Relaxed structures: TiPd3

In TiPd3, one Ti atom in 12 (site 2 of 2) was replaced by Na or Sn. All runs used one cell of 48 atoms, in which the atoms and the lattice relaxed.

Na substituting for Ti (site 2 of 2) in TiPd3 (P63/mmc), 1 in 12, relaxed in r2SCAN:
{"group": "P-62m", "cell": {"a": 9.569, "c": 8.971}, "sites": [["Na", "1b", 0, 0, 0.5], ["Pd", "3f", 0, 0.8328, 0], ["Pd", "3g", 0, 0.5002, 0.5], ["Pd", "6i", 0, 0.1714, 0.2443], ["Pd", "6j", 0.1665, 0.6676, 0], ["Pd", "6k", 0.1699, 0.3402, 0.5], ["Pd", "12l", 0.1663, 0.5021, 0.2493], ["Ti", "2d", "1/3", "2/3", 0.5], ["Ti", "3f", 0, 0.3306, 0], ["Ti", "6i", 0, 0.6684, 0.252]]}

Na substituting for Ti (site 2 of 2) in TiPd3 (P63/mmc), 1 in 12, relaxed in PBEsol:
{"group": "P-62m", "cell": {"a": 9.503, "c": 8.915}, "sites": [["Na", "1a", 0, 0, 0], ["Pd", "3f", 0, 0.5, 0], ["Pd", "3g", 0, 0.833, 0.5], ["Pd", "6i", 0, 0.1712, 0.2556], ["Pd", "6j", 0.1695, 0.34, 0], ["Pd", "6k", 0.1667, 0.6674, 0.5], ["Pd", "12l", 0.1663, 0.5019, 0.2506], ["Ti", "2c", "1/3", "2/3", 0], ["Ti", "3g", 0, 0.331, 0.5], ["Ti", "6i", 0, 0.6685, 0.248]]}

Na substituting for Ti (site 2 of 2) in TiPd3 (P63/mmc), 1 in 12, relaxed in HISS:
{"group": "P-62m", "cell": {"a": 9.543, "c": 8.937}, "sites": [["Na", "1b", 0, 0, 0.5], ["Pd", "3f", 0, 0.8325, 0], ["Pd", "3g", 0, 0.5003, 0.5], ["Pd", "6i", 0, 0.1721, 0.2437], ["Pd", "6j", 0.1664, 0.6684, 0], ["Pd", "6k", 0.1702, 0.829, 0.5], ["Pd", "12l", 0.1661, 0.5027, 0.2493], ["Ti", "2d", "1/3", "2/3", 0.5], ["Ti", "3f", 0, 0.329, 0], ["Ti", "6i", 0, 0.6677, 0.2518]]}

Na substituting for Ti (site 2 of 2) in TiPd3 (P63/mmc), 1 in 12, relaxed in HSE06:
{"group": "P-62m", "cell": {"a": 9.556, "c": 8.955}, "sites": [["Na", "1a", 0, 0, 0], ["Pd", "3f", 0, 0.5002, 0], ["Pd", "3g", 0, 0.8326, 0.5], ["Pd", "6i", 0, 0.1719, 0.2562], ["Pd", "6j", 0.1704, 0.8294, 0], ["Pd", "6k", 0.1665, 0.6681, 0.5], ["Pd", "12l", 0.1662, 0.5025, 0.2507], ["Ti", "2c", "1/3", "2/3", 0], ["Ti", "3g", 0, 0.3296, 0.5], ["Ti", "6i", 0, 0.668, 0.248]]}

Sn substituting for Ti (site 2 of 2) in TiPd3 (P63/mmc), 1 in 12, relaxed in r2SCAN:
{"group": "P-62m", "cell": {"a": 9.562, "c": 9.006}, "sites": [["Pd", "3f", 0, 0.5001, 0], ["Pd", "3g", 0, 0.8328, 0.5], ["Pd", "6i", 0, 0.1703, 0.2549], ["Pd", "6j", 0.1691, 0.8306, 0], ["Pd", "6k", 0.1666, 0.6669, 0.5], ["Pd", "12l", 0.1666, 0.5012, 0.2503], ["Sn", "1a", 0, 0, 0], ["Ti", "2c", "1/3", "2/3", 0], ["Ti", "3g", 0, 0.3319, 0.5], ["Ti", "6i", 0, 0.6643, 0.2518]]}

Sn substituting for Ti (site 2 of 2) in TiPd3 (P63/mmc), 1 in 12, relaxed in PBEsol:
{"group": "P-62m", "cell": {"a": 9.499, "c": 8.944}, "sites": [["Pd", "3f", 0, 0.8331, 0], ["Pd", "3g", 0, 0.4999, 0.5], ["Pd", "6i", 0, 0.1702, 0.2451], ["Pd", "6j", 0.1669, 0.6669, 0], ["Pd", "6k", 0.169, 0.3384, 0.5], ["Pd", "12l", 0.1666, 0.5011, 0.2497], ["Sn", "1b", 0, 0, 0.5], ["Ti", "2d", "1/3", "2/3", 0.5], ["Ti", "3f", 0, 0.3323, 0], ["Ti", "6i", 0, 0.6645, 0.2484]]}

Sn substituting for Ti (site 2 of 2) in TiPd3 (P63/mmc), 1 in 12, relaxed in HISS:
{"group": "P-62m", "cell": {"a": 9.528, "c": 8.975}, "sites": [["Pd", "3f", 0, 0.8325, 0], ["Pd", "3g", 0, 0.5004, 0.5], ["Pd", "6i", 0, 0.1704, 0.2451], ["Pd", "6j", 0.1663, 0.6674, 0], ["Pd", "6k", 0.1687, 0.8301, 0.5], ["Pd", "12l", 0.1664, 0.5016, 0.2497], ["Sn", "1b", 0, 0, 0.5], ["Ti", "2d", "1/3", "2/3", 0.5], ["Ti", "3f", 0, 0.3305, 0], ["Ti", "6i", 0, 0.664, 0.248]]}

Sn substituting for Ti (site 2 of 2) in TiPd3 (P63/mmc), 1 in 12, relaxed in HSE06:
{"group": "P-62m", "cell": {"a": 9.544, "c": 8.991}, "sites": [["Pd", "3f", 0, 0.1673, 0], ["Pd", "3g", 0, 0.4998, 0.5], ["Pd", "6i", 0, 0.8295, 0.245], ["Pd", "6j", 0.1665, 0.4993, 0], ["Pd", "6k", 0.169, 0.3387, 0.5], ["Pd", "12l", 0.1665, 0.665, 0.2497], ["Sn", "1b", 0, 0, 0.5], ["Ti", "2d", "1/3", "2/3", 0.5], ["Ti", "3f", 0, 0.6689, 0], ["Ti", "6i", 0, 0.3359, 0.248]]}
